Relaxed structures: LaAlO3

A uniaxial stress strained LaAlO3 along [0001]. Positive strain is tensile. The atoms and the rest of the lattice relaxed, so that the only stress is the imposed one.

LaAlO3 (R-3c), -1.6% uniaxial strain along [0001], relaxed in r2SCAN (our DFT code):
{"group": "R-3c", "cell": {"a": 5.385, "c": 12.9}, "sites": [["Al", "6b", 0, 0, 0], ["La", "6a", 0, 0, 0.25], ["O", "18e", 0, 0.4694, 0.25]]}

LaAlO3 (R-3c), -1.6% uniaxial strain along [0001], relaxed in PBEsol (our DFT code):
{"group": "R-3c", "cell": {"a": 5.371, "c": 12.839}, "sites": [["Al", "6b", 0, 0, 0], ["La", "6a", 0, 0, 0.25], ["O", "18e", 0, 0.4629, 0.25]]}

LaAlO3 (R-3c), -1.6% uniaxial strain along [0001], relaxed in MS1 (VASP):
{"group": "R-3c", "cell": {"a": 5.396, "c": 12.913}, "sites": [["Al", "6b", 0, 0, 0], ["La", "6a", 0, 0, 0.25], ["O", "18e", 0, 0.4599, 0.25]]}

LaAlO3 (R-3c), -0.8% uniaxial strain along [0001], relaxed in r2SCAN (our DFT code):
{"group": "R-3c", "cell": {"a": 5.377, "c": 13.005}, "sites": [["Al", "6b", 0, 0, 0], ["La", "6a", 0, 0, 0.25], ["O", "18e", 0, 0.4697, 0.25]]}

LaAlO3 (R-3c), -0.8% uniaxial strain along [0001], relaxed in PBEsol (our DFT code):
{"group": "R-3c", "cell": {"a": 5.362, "c": 12.944}, "sites": [["Al", "6b", 0, 0, 0], ["La", "6a", 0, 0, 0.25], ["O", "18e", 0, 0.4635, 0.25]]}

LaAlO3 (R-3c), -0.8% uniaxial strain along [0001], relaxed in MS1 (VASP):
{"group": "R-3c", "cell": {"a": 5.388, "c": 13.018}, "sites": [["Al", "6b", 0, 0, 0], ["La", "6a", 0, 0, 0.25], ["O", "18e", 0, 0.4602, 0.25]]}

LaAlO3 (R-3c), +0.8% uniaxial strain along [0001], relaxed in r2SCAN (our DFT code):
{"group": "R-3c", "cell": {"a": 5.36, "c": 13.215}, "sites": [["Al", "6b", 0, 0, 0], ["La", "6a", 0, 0, 0.25], ["O", "18e", 0, 0.471, 0.75]]}

LaAlO3 (R-3c), +0.8% uniaxial strain along [0001], relaxed in PBEsol (our DFT code):
{"group": "R-3c", "cell": {"a": 5.345, "c": 13.153}, "sites": [["Al", "6b", 0, 0, 0], ["La", "6a", 0, 0, 0.25], ["O", "18e", 0, 0.4644, 0.25]]}

LaAlO3 (R-3c), +0.8% uniaxial strain along [0001], relaxed in MS1 (VASP):
{"group": "R-3c", "cell": {"a": 5.372, "c": 13.228}, "sites": [["Al", "6b", 0, 0, 0], ["La", "6a", 0, 0, 0.25], ["O", "18e", 0, 0.4606, 0.25]]}

LaAlO3 (R-3c), +1.6% uniaxial strain along [0001], relaxed in r2SCAN (our DFT code):
{"group": "R-3c", "cell": {"a": 5.352, "c": 13.32}, "sites": [["Al", "6b", 0, 0, 0], ["La", "6a", 0, 0, 0.25], ["O", "18e", 0, 0.4714, 0.75]]}

LaAlO3 (R-3c), +1.6% uniaxial strain along [0001], relaxed in PBEsol (our DFT code):
{"group": "R-3c", "cell": {"a": 5.337, "c": 13.257}, "sites": [["Al", "6b", 0, 0, 0], ["La", "6a", 0, 0, 0.25], ["O", "18e", 0, 0.4648, 0.25]]}

LaAlO3 (R-3c), +1.6% uniaxial strain along [0001], relaxed in MS1 (VASP):
{"group": "R-3c", "cell": {"a": 5.365, "c": 13.333}, "sites": [["Al", "6b", 0, 0, 0], ["La", "6a", 0, 0, 0.25], ["O", "18e", 0, 0.4606, 0.25]]}

LaAlO3 (R-3c), +1.6% uniaxial strain along [0001], other dimensions held, relaxed in r2SCAN (our DFT code):
{"group": "R-3c", "cell": {"a": 5.369, "c": 13.32}, "sites": [["Al", "6b", 0, 0, 0], ["La", "6a", 0, 0, 0.25], ["O", "18e", 0, 0.47, 0.75]]}

LaAlO3 (R-3c), +1.6% uniaxial strain along [0001], other dimensions held, relaxed in PBEsol (our DFT code):
{"group": "R-3c", "cell": {"a": 5.353, "c": 13.257}, "sites": [["Al", "6b", 0, 0, 0], ["La", "6a", 0, 0, 0.25], ["O", "18e", 0, 0.4633, 0.25]]}

LaAlO3 (R-3c), +1.6% uniaxial strain along [0001], other dimensions held, relaxed in MS1 (VASP):
{"group": "R-3c", "cell": {"a": 5.38, "c": 13.333}, "sites": [["Al", "6b", 0, 0, 0], ["La", "6a", 0, 0, 0.25], ["O", "18e", 0, 0.4596, 0.75]]}
